Relaxed structures: Y8FeGa2

Films of Y8FeGa2 with (110) faces were cut to different thicknesses. Each has the bulk's composition, and bare surfaces. Indices refer to the conventional cell of the ordered crystal (C2/m). The in-plane lattice was held at the bulk's, and all atoms relaxed.

Y8FeGa2 (C2/m), relaxed in PBEsol:
{"group": "C2/m", "cell": {"a": 17.402, "b": 4.956, "c": 6.575, "beta": 103.37}, "sites": [["Fe", "2a", 0, 0, 0], ["Ga", "4i", 0.1899, 0.5, 0.7382], ["Y", "4i", 0.0216, 0.5, 0.7846], ["Y", "4i", 0.0902, 0, 0.4426], ["Y", "4i", 0.1506, 0, 0.9627], ["Y", "4i", 0.2051, 0.5, 0.3041]]}

Y8FeGa2 (C2/m), relaxed in r2SCAN+rVV10:
{"group": "C2/m", "cell": {"a": 18.137, "b": 4.988, "c": 6.581, "beta": 106.38}, "sites": [["Fe", "2a", 0, 0, 0], ["Ga", "4i", 0.1829, 0.5, 0.7391], ["Y", "4i", 0.0228, 0.5, 0.7933], ["Y", "4i", 0.0879, 0, 0.4437], ["Y", "4i", 0.1532, 0, 0.9724], ["Y", "4i", 0.2054, 0.5, 0.3154]]}

The (110) surface of Y8FeGa2 (C2/m), 4.8 Å film, relaxed in r2SCAN:
11
Lattice="6.5992 -0.1719 0 -2.2579 9.1827 0 0 0 17.5523" pbc="T T F"
Y 0.957 0.362 6.714
Y 3.109 6.029 7.459
Ga 0.081 6.958 7.56
Y -0.661 3.85 7.799
Y 4.222 0.028 8.259
Fe -0.036 1.443 8.776
Y 2.305 2.686 9.294
Y -1.67 8.219 9.753
Ga 4.187 4.938 9.993
Y 1.159 5.867 10.093
Y 5.57 2.351 10.838

The (110) surface of Y8FeGa2 (C2/m), 4.8 Å film, relaxed in PBEsol:
11
Lattice="6.5756 0.0026 0 -2.0165 8.8206 0 0 0 17.5523" pbc="T T F"
Y 0.969 0.398 6.708
Y 3.259 5.874 7.452
Ga 0.301 6.702 7.555
Y -0.56 3.72 7.825
Y 4.218 0.148 8.229
Fe 0.001 1.394 8.776
Y 2.359 2.642 9.324
Y -1.455 7.889 9.727
Ga 4.259 4.909 9.997
Y 1.301 5.736 10.1
Y 5.608 2.392 10.844

The (110) surface of Y8FeGa2 (C2/m), 4.8 Å film, relaxed in r2SCAN+rVV10:
11
Lattice="6.5787 -0.196 0 -2.2859 9.1217 0 0 0 17.5523" pbc="T T F"
Y 0.954 0.359 6.707
Y 3.072 5.96 7.454
Ga 0.033 6.892 7.564
Y -0.68 3.815 7.792
Y 4.204 0.011 8.255
Fe -0.042 1.432 8.776
Y 2.291 2.657 9.297
Y -1.69 8.171 9.76
Ga 4.176 4.898 9.988
Y 1.137 5.83 10.098
Y 5.541 2.308 10.846

The (110) surface of Y8FeGa2 (C2/m), 9.5 Å film, relaxed in r2SCAN:
22
Lattice="6.5992 -0.1719 0 -2.2579 9.1827 0 0 0 22.3099" pbc="T T F"
Y 0.768 0.32 6.629
Y 3.138 6.073 7.402
Ga 0.164 6.768 7.406
Y -0.802 3.844 7.694
Y 2.405 2.889 8.357
Y 4.241 -0.108 8.623
Fe 0.071 1.491 8.822
Y -1.275 8.097 9.536
Ga 3.997 5.118 10.118
Y 1.067 5.5 10.273
Y 5.031 2.385 10.892
Y 1.459 1.771 11.418
Y 3.165 7.839 12.037
Ga 0.235 8.221 12.192
Y -1.092 5.414 12.774
Fe -0.18 2.837 13.488
Y 2.248 4.264 13.687
Y 4.085 1.267 13.953
Y 0.693 0.484 14.616
Ga 4.068 6.57 14.904
Y 1.094 7.266 14.908
Y -0.878 4.008 15.681

The (110) surface of Y8FeGa2 (C2/m), 9.5 Å film, relaxed in PBEsol:
22
Lattice="6.5756 0.0026 0 -2.0165 8.8206 0 0 0 22.3099" pbc="T T F"
Y 0.706 0.343 6.702
Y 3.329 6.014 7.421
Ga 0.359 6.459 7.459
Y -0.795 3.667 7.814
Y 2.424 2.887 8.303
Y 4.173 0.01 8.717
Fe 0.113 1.462 8.911
Y -1.078 7.786 9.57
Ga 4.087 5.112 10.142
Y 1.186 5.335 10.283
Y 5.007 2.404 10.939
Y 1.57 1.78 11.371
Y 3.374 7.67 12.027
Ga 0.473 7.893 12.168
Y -0.937 5.217 12.74
Fe -0.112 2.72 13.399
Y 2.404 4.175 13.593
Y 4.153 1.297 14.007
Y 0.797 0.515 14.496
Ga 4.201 6.546 14.851
Y 1.231 6.991 14.889
Y -0.705 3.839 15.608

The (110) surface of Y8FeGa2 (C2/m), 9.5 Å film, relaxed in r2SCAN+rVV10:
22
Lattice="6.5787 -0.196 0 -2.2859 9.1217 0 0 0 22.3099" pbc="T T F"
Y 0.764 0.291 6.627
Y 3.093 6.004 7.398
Ga 0.121 6.718 7.406
Y -0.82 3.802 7.696
Y 2.383 2.841 8.359
Y 1.934 8.987 8.625
Fe 0.058 1.471 8.835
Y -1.306 8.035 9.546
Ga 3.956 5.051 10.121
Y 1.036 5.445 10.272
Y 4.999 2.329 10.894
Y 1.454 1.771 11.416
Y 3.131 7.776 12.038
Ga 0.211 8.171 12.189
Y -1.106 5.382 12.764
Fe -0.184 2.824 13.475
Y 2.233 4.235 13.685
Y 4.07 1.258 13.951
Y 0.694 0.494 14.614
Ga 4.047 6.504 14.904
Y 1.074 7.217 14.912
Y -0.89 4.005 15.683

The (110) surface of Y8FeGa2 (C2/m), 14.3 Å film, relaxed in r2SCAN:
33
Lattice="6.5992 -0.1719 0 -2.2579 9.1827 0 0 0 27.0675" pbc="T T F"
Y 0.812 0.322 6.581
Ga 0.174 6.753 7.341
Y 3.213 6.06 7.396
Y -0.816 3.784 7.606
Y 2.421 2.893 8.35
Y 4.268 -0.099 8.561
Fe 0.077 1.496 8.781
Y -1.266 8.092 9.487
Y 0.966 5.484 10.089
Ga 3.931 5.127 10.203
Y 5.039 2.407 10.945
Y 1.43 1.726 11.31
Y 3.087 7.735 11.956
Ga 0.217 8.164 12.14
Y -0.939 5.482 12.798
Y 2.438 4.31 13.091
Fe -0.073 2.885 13.534
Y 4.016 1.288 13.977
Y 0.793 0.289 14.269
Ga 3.979 6.618 14.927
Y 1.109 7.046 15.111
Y 5.023 3.873 15.758
Y 1.415 3.192 16.122
Ga 2.522 0.472 16.864
Y 5.487 0.115 16.979
Y -1.137 6.861 17.58
Fe -0.223 4.274 18.287
Y 2.185 5.698 18.506
Y 4.033 2.706 18.718
Y 0.67 1.986 19.461
Ga 4.022 8.029 19.726
Y 0.983 8.722 19.672
Y -0.958 5.449 20.487

The (110) surface of Y8FeGa2 (C2/m), 14.3 Å film, relaxed in PBEsol:
33
Lattice="6.5756 0.0026 0 -2.0165 8.8206 0 0 0 27.0675" pbc="T T F"
Y 0.749 0.349 6.693
Y 3.408 5.979 7.425
Ga 0.406 6.443 7.414
Y -0.775 3.625 7.785
Y 2.473 2.865 8.341
Y 2.238 8.81 8.702
Fe 0.138 1.458 8.92
Y -1.02 7.759 9.534
Ga 4.088 5.117 10.194
Y 1.136 5.293 10.16
Y 5.056 2.426 11.013
Y 1.545 1.709 11.331
Y 3.361 7.584 11.979
Ga 0.492 7.788 12.145
Y -0.834 5.244 12.809
Y 2.545 4.262 13.077
Fe 0.001 2.788 13.534
Y 4.033 1.316 13.991
Y 0.836 0.332 14.258
Ga 4.07 6.61 14.922
Y 1.2 6.815 15.088
Y 5.033 3.869 15.736
Y 1.522 3.152 16.054
Y 5.442 0.286 16.907
Ga 2.49 0.461 16.874
Y -0.994 6.637 17.533
Fe -0.135 4.118 18.147
Y 2.323 5.589 18.366
Y 4.105 2.714 18.726
Y 0.777 1.95 19.282
Y 1.153 8.42 19.643
Ga 4.156 7.956 19.653
Y -0.747 5.227 20.374

The (110) surface of Y8FeGa2 (C2/m), 14.3 Å film, relaxed in r2SCAN+rVV10:
33
Lattice="6.5787 -0.196 0 -2.2859 9.1217 0 0 0 27.0675" pbc="T T F"
Y 0.788 0.29 6.59
Ga 0.113 6.696 7.347
Y 3.148 5.989 7.394
Y -0.85 3.74 7.619
Y 2.383 2.843 8.357
Y 1.939 8.99 8.58
Fe 0.05 1.469 8.803
Y -1.315 8.019 9.503
Y 0.927 5.427 10.097
Ga 3.88 5.051 10.209
Y 4.994 2.343 10.952
Y 1.407 1.717 11.313
Y 3.047 7.67 11.964
Ga 0.192 8.115 12.131
Y -0.964 5.443 12.796
Y 2.411 4.27 13.09
Fe -0.084 2.864 13.534
Y 4 1.261 13.977
Y 0.796 0.284 14.271
Ga 3.933 6.539 14.937
Y 1.078 6.983 15.103
Y 5.004 3.815 15.755
Y 1.417 3.188 16.116
Ga 2.531 0.481 16.859
Y 5.484 0.105 16.97
Y -1.138 6.83 17.565
Fe -0.217 4.259 18.265
Y 2.187 5.663 18.488
Y 4.029 2.689 18.71
Y 0.682 1.988 19.449
Ga 4.012 7.957 19.72
Y 0.977 8.665 19.673
Y -0.956 5.438 20.478
